Relaxed structures: Zn8S3Se4Te

In Zn8S3Se4Te, one Zn atom in 24 (site 2 of 8) was replaced by Ga or In. All runs used one cell of 48 atoms, in which the atoms and the lattice relaxed.

Zn8S3Se4Te (P3m1), relaxed in r2SCAN:
{"group": "P3m1", "cell": {"a": 3.971, "c": 26.02}, "sites": [["S", "1a", 0, 0, 0.1462], ["S", "1a", 0, 0, 0.6593], ["S", "1b", "1/3", "2/3", 0.0291], ["Se", "1a", 0, 0, 0.4115], ["Se", "1a", 0, 0, 0.9081], ["Se", "1b", "1/3", "2/3", 0.5379], ["Se", "1c", "2/3", "1/3", 0.7814], ["Te", "1c", "2/3", "1/3", 0.2778], ["Zn", "1a", 0, 0, 0.0025], ["Zn", "1a", 0, 0, 0.2351], ["Zn", "1a", 0, 0, 0.5056], ["Zn", "1a", 0, 0, 0.749], ["Zn", "1b", "1/3", "2/3", 0.1192], ["Zn", "1b", "1/3", "2/3", 0.6325], ["Zn", "1c", "2/3", "1/3", 0.379], ["Zn", "1c", "2/3", "1/3", 0.8758]]}

Zn8S3Se4Te (P3m1), relaxed in PBEsol:
{"group": "P3m1", "cell": {"a": 3.945, "c": 25.869}, "sites": [["S", "1a", 0, 0, 0.1461], ["S", "1a", 0, 0, 0.6592], ["S", "1b", "1/3", "2/3", 0.0291], ["Se", "1a", 0, 0, 0.4114], ["Se", "1a", 0, 0, 0.9083], ["Se", "1b", "1/3", "2/3", 0.5379], ["Se", "1c", "2/3", "1/3", 0.7815], ["Te", "1c", "2/3", "1/3", 0.2779], ["Zn", "1a", 0, 0, 0.0027], ["Zn", "1a", 0, 0, 0.2349], ["Zn", "1a", 0, 0, 0.5056], ["Zn", "1a", 0, 0, 0.7489], ["Zn", "1b", "1/3", "2/3", 0.1193], ["Zn", "1b", "1/3", "2/3", 0.6326], ["Zn", "1c", "2/3", "1/3", 0.3789], ["Zn", "1c", "2/3", "1/3", 0.8758]]}

Zn8S3Se4Te (P3m1), relaxed in r2SCAN+D3(BJ)-ATM:
{"group": "P3m1", "cell": {"a": 3.955, "c": 25.92}, "sites": [["S", "1a", 0, 0, 0.3408], ["S", "1a", 0, 0, 0.8539], ["S", "1b", "1/3", "2/3", 0.971], ["Se", "1a", 0, 0, 0.0918], ["Se", "1a", 0, 0, 0.5885], ["Se", "1b", "1/3", "2/3", 0.4621], ["Se", "1c", "2/3", "1/3", 0.2185], ["Te", "1c", "2/3", "1/3", 0.7221], ["Zn", "1a", 0, 0, 0.2511], ["Zn", "1a", 0, 0, 0.4944], ["Zn", "1a", 0, 0, 0.7649], ["Zn", "1a", 0, 0, 0.9974], ["Zn", "1b", "1/3", "2/3", 0.3675], ["Zn", "1b", "1/3", "2/3", 0.8808], ["Zn", "1c", "2/3", "1/3", 0.1242], ["Zn", "1c", "2/3", "1/3", 0.621]]}

Ga substituting for Zn (site 2 of 8) in Zn8S3Se4Te (P3m1), 1 in 24, relaxed in r2SCAN:
{"group": "P31m", "cell": {"a": 6.892, "c": 26.156}, "sites": [["Ga", "1a", 0, 0, 0.1254], ["S", "3c", 0, 0.3312, 0.969], ["S", "3c", 0, 0.6645, 0.3425], ["S", "3c", 0, 0.666, 0.8525], ["Se", "1a", 0, 0, 0.2248], ["Se", "2b", "1/3", "2/3", 0.2189], ["Se", "3c", 0, 0.333, 0.4633], ["Se", "3c", 0, 0.6547, 0.0894], ["Se", "3c", 0, 0.6666, 0.5889], ["Te", "1a", 0, 0, 0.7218], ["Te", "2b", "1/3", "2/3", 0.7217], ["Zn", "1a", 0, 0, 0.621], ["Zn", "2b", "1/3", "2/3", 0.1247], ["Zn", "2b", "1/3", "2/3", 0.621], ["Zn", "3c", 0, 0.3323, 0.8792], ["Zn", "3c", 0, 0.3323, 0.3691], ["Zn", "3c", 0, 0.6628, 0.2534], ["Zn", "3c", 0, 0.6644, 0.9949], ["Zn", "3c", 0, 0.6665, 0.764], ["Zn", "3c", 0, 0.6665, 0.4952]]}

Ga substituting for Zn (site 2 of 8) in Zn8S3Se4Te (P3m1), 1 in 24, relaxed in PBEsol:
{"group": "P31m", "cell": {"a": 6.851, "c": 25.979}, "sites": [["Ga", "1a", 0, 0, 0.1248], ["S", "3c", 0, 0.3315, 0.9694], ["S", "3c", 0, 0.6652, 0.3423], ["S", "3c", 0, 0.6661, 0.853], ["Se", "1a", 0, 0, 0.2233], ["Se", "2b", "1/3", "2/3", 0.219], ["Se", "3c", 0, 0.3331, 0.463], ["Se", "3c", 0, 0.6553, 0.0896], ["Se", "3c", 0, 0.6667, 0.5889], ["Te", "1a", 0, 0, 0.7219], ["Te", "2b", "1/3", "2/3", 0.7218], ["Zn", "1a", 0, 0, 0.6211], ["Zn", "2b", "1/3", "2/3", 0.1251], ["Zn", "2b", "1/3", "2/3", 0.621], ["Zn", "3c", 0, 0.3324, 0.8792], ["Zn", "3c", 0, 0.3325, 0.3687], ["Zn", "3c", 0, 0.6631, 0.2533], ["Zn", "3c", 0, 0.6649, 0.9948], ["Zn", "3c", 0, 0.6665, 0.7643], ["Zn", "3c", 0, 0.6665, 0.4951]]}

Ga substituting for Zn (site 2 of 8) in Zn8S3Se4Te (P3m1), 1 in 24, relaxed in r2SCAN+D3(BJ)-ATM:
{"group": "P31m", "cell": {"a": 6.863, "c": 26.06}, "sites": [["Ga", "1a", 0, 0, 0.1256], ["S", "3c", 0, 0.3312, 0.9691], ["S", "3c", 0, 0.6644, 0.3426], ["S", "3c", 0, 0.666, 0.8526], ["Se", "1a", 0, 0, 0.2249], ["Se", "2b", "1/3", "2/3", 0.2189], ["Se", "3c", 0, 0.333, 0.4632], ["Se", "3c", 0, 0.6554, 0.0893], ["Se", "3c", 0, 0.6666, 0.5889], ["Te", "1a", 0, 0, 0.7217], ["Te", "2b", "1/3", "2/3", 0.7216], ["Zn", "1a", 0, 0, 0.621], ["Zn", "2b", "1/3", "2/3", 0.1247], ["Zn", "2b", "1/3", "2/3", 0.621], ["Zn", "3c", 0, 0.3321, 0.3691], ["Zn", "3c", 0, 0.3322, 0.8791], ["Zn", "3c", 0, 0.6625, 0.2535], ["Zn", "3c", 0, 0.6645, 0.9949], ["Zn", "3c", 0, 0.6665, 0.7641], ["Zn", "3c", 0, 0.6665, 0.4952]]}

In substituting for Zn (site 2 of 8) in Zn8S3Se4Te (P3m1), 1 in 24, relaxed in r2SCAN:
{"group": "P31m", "cell": {"a": 6.909, "c": 26.265}, "sites": [["In", "1a", 0, 0, 0.1281], ["S", "3c", 0, 0.3298, 0.9673], ["S", "3c", 0, 0.6623, 0.3441], ["S", "3c", 0, 0.6657, 0.8514], ["Se", "1a", 0, 0, 0.2325], ["Se", "2b", "1/3", "2/3", 0.219], ["Se", "3c", 0, 0.3326, 0.4643], ["Se", "3c", 0, 0.6414, 0.0869], ["Se", "3c", 0, 0.6666, 0.5892], ["Te", "1a", 0, 0, 0.7214], ["Te", "2b", "1/3", "2/3", 0.7213], ["Zn", "1a", 0, 0, 0.621], ["Zn", "2b", "1/3", "2/3", 0.1244], ["Zn", "2b", "1/3", "2/3", 0.621], ["Zn", "3c", 0, 0.3314, 0.3705], ["Zn", "3c", 0, 0.3317, 0.8777], ["Zn", "3c", 0, 0.6578, 0.2553], ["Zn", "3c", 0, 0.6627, 0.9928], ["Zn", "3c", 0, 0.6663, 0.4959], ["Zn", "3c", 0, 0.6664, 0.7632]]}

In substituting for Zn (site 2 of 8) in Zn8S3Se4Te (P3m1), 1 in 24, relaxed in PBEsol:
{"group": "P31m", "cell": {"a": 6.87, "c": 26.072}, "sites": [["In", "1a", 0, 0, 0.1264], ["S", "3c", 0, 0.3303, 0.9678], ["S", "3c", 0, 0.6636, 0.3438], ["S", "3c", 0, 0.6658, 0.852], ["Se", "1a", 0, 0, 0.2296], ["Se", "2b", "1/3", "2/3", 0.2193], ["Se", "3c", 0, 0.3328, 0.464], ["Se", "3c", 0, 0.6417, 0.0874], ["Se", "3c", 0, 0.6666, 0.5893], ["Te", "1a", 0, 0, 0.7216], ["Te", "2b", "1/3", "2/3", 0.7214], ["Zn", "1a", 0, 0, 0.621], ["Zn", "2b", "1/3", "2/3", 0.1253], ["Zn", "2b", "1/3", "2/3", 0.621], ["Zn", "3c", 0, 0.3319, 0.3701], ["Zn", "3c", 0, 0.332, 0.8777], ["Zn", "3c", 0, 0.6587, 0.2551], ["Zn", "3c", 0, 0.6634, 0.9926], ["Zn", "3c", 0, 0.6664, 0.4958], ["Zn", "3c", 0, 0.6664, 0.7635]]}

In substituting for Zn (site 2 of 8) in Zn8S3Se4Te (P3m1), 1 in 24, relaxed in r2SCAN+D3(BJ)-ATM:
{"group": "P31m", "cell": {"a": 6.879, "c": 26.163}, "sites": [["In", "1a", 0, 0, 0.1283], ["S", "3c", 0, 0.3298, 0.9673], ["S", "3c", 0, 0.6622, 0.3441], ["S", "3c", 0, 0.6657, 0.8515], ["Se", "1a", 0, 0, 0.2327], ["Se", "2b", "1/3", "2/3", 0.2189], ["Se", "3c", 0, 0.3326, 0.4642], ["Se", "3c", 0, 0.6412, 0.0867], ["Se", "3c", 0, 0.6666, 0.5892], ["Te", "1a", 0, 0, 0.7213], ["Te", "2b", "1/3", "2/3", 0.7212], ["Zn", "1a", 0, 0, 0.621], ["Zn", "2b", "1/3", "2/3", 0.1244], ["Zn", "2b", "1/3", "2/3", 0.621], ["Zn", "3c", 0, 0.3311, 0.3704], ["Zn", "3c", 0, 0.3317, 0.8777], ["Zn", "3c", 0, 0.6575, 0.2553], ["Zn", "3c", 0, 0.6628, 0.9928], ["Zn", "3c", 0, 0.6663, 0.4959], ["Zn", "3c", 0, 0.6664, 0.7633]]}
